Relaxed structures: LiC6

In LiC6, one C atom in 24 was replaced by B, N or O. All runs used one cell of 28 atoms, in which the atoms and the lattice relaxed.

LiC6 (Cmmm), relaxed in PBE (VASP):
{"group": "Cmmm", "cell": {"a": 4.326, "b": 7.494, "c": 3.747}, "sites": [["C", "4h", 0.1664, 0.5, 0.5], ["C", "8q", 0.1669, 0.1668, 0.5], ["Li", "2a", 0, 0, 0]]}

B substituting for C in LiC6 (Cmmm), 1 in 24, relaxed in PBE (VASP):
28
Lattice="-4.3477 0.0023 -3.7637 4.3477 -0.0023 -3.7637 0.0039 -7.5357 3.7637" pbc="T T T"
C -0.732 -1.273 -5.646
C 0.721 -1.248 -5.646
C -1.474 -0.043 -5.646
C 1.469 -0.004 -5.646
Li 0.017 -7.528 -3.733
B -0.726 -6.27 -1.882
C 0.776 -6.282 -1.882
C -2.915 -5.005 -1.882
C -1.48 -4.966 -1.882
C 1.468 -5.019 -1.882
C 2.914 -5.024 -1.882
C 0.721 -3.773 -1.882
C 3.622 -3.766 -1.882
C -3.637 -3.749 -1.882
C -0.73 -3.743 -1.882
C -2.9 -2.509 -1.882
C -1.454 -2.488 -1.882
C 1.447 -2.508 -1.882
C 2.892 -2.527 -1.882
C -0.727 -1.252 -1.882
C 0.717 -1.267 -1.882
C -1.433 0.001 -1.882
C 1.436 -0.013 -1.882
Li 0.017 -7.528 -0.031
Li -2.16 -3.812 -0.005
Li 2.187 -3.814 0.005
C -0.722 -6.277 1.882
C 0.734 -6.278 1.882

N substituting for C in LiC6 (Cmmm), 1 in 24, relaxed in PBE (VASP):
28
Lattice="-4.3158 0.0001 -3.7708 4.3158 -0.0001 -3.7708 0.0001 -7.4762 3.7708" pbc="T T T"
C -0.724 -1.222 -5.656
C 0.716 -1.239 -5.656
Li -2.161 -3.709 -3.776
Li 2.155 -3.709 -3.765
Li 0.053 -0.127 -3.741
C -1.445 -7.467 -1.885
C 1.422 -7.459 -1.885
N -0.725 -6.215 -1.885
C 0.717 -6.217 -1.885
C -2.872 -4.986 -1.885
C -1.438 -4.983 -1.885
C 1.423 -4.983 -1.885
C 2.872 -4.981 -1.885
C -3.595 -3.732 -1.885
C -0.721 -3.744 -1.885
C 0.716 -3.73 -1.885
C 3.595 -3.729 -1.885
C -2.882 -2.486 -1.885
C -1.444 -2.491 -1.885
C 1.435 -2.483 -1.885
C 2.874 -2.478 -1.885
C -0.726 -1.24 -1.885
C 0.721 -1.239 -1.885
Li 0.053 -0.127 -0.03
C -1.448 -7.463 1.885
C 1.446 -7.461 1.885
C -0.725 -6.221 1.885
C 0.713 -6.222 1.885

O substituting for C in LiC6 (Cmmm), 1 in 24, relaxed in PBE (VASP):
28
Lattice="-4.3989 -0.0752 -4.055 4.1767 0.025 -3.8008 0.0243 -7.489 3.8781" pbc="T T T"
C 0.497 -1.27 -5.771
C -0.949 -1.34 -5.651
C -1.674 -0.187 -5.262
Li 3.713 -0.123 -3.615
O -0.645 -6.042 -2.784
C -1.477 -4.982 -2.339
C 0.644 -6.196 -2.173
C -0.788 -3.748 -2.172
C -2.899 -5.117 -2.142
C 1.357 -4.986 -2.069
C -3.629 -3.824 -2.101
C 0.64 -3.744 -2.123
C -2.946 -2.551 -2.05
C -1.517 -2.513 -2.029
C 1.22 -7.478 -1.941
C 2.787 -4.992 -1.928
C 3.511 -3.752 -1.906
C 1.351 -2.506 -1.945
C 2.779 -2.509 -1.879
C -0.808 -1.27 -1.928
C 0.633 -1.273 -1.873
C 1.372 -0.061 -1.621
Li -2.143 -4.04 -0.217
Li -0.203 -7.329 0.005
Li 2.089 -3.629 -0.013
C -1.481 -7.495 1.974
C -0.715 -6.273 1.959
C 0.74 -6.276 2.032
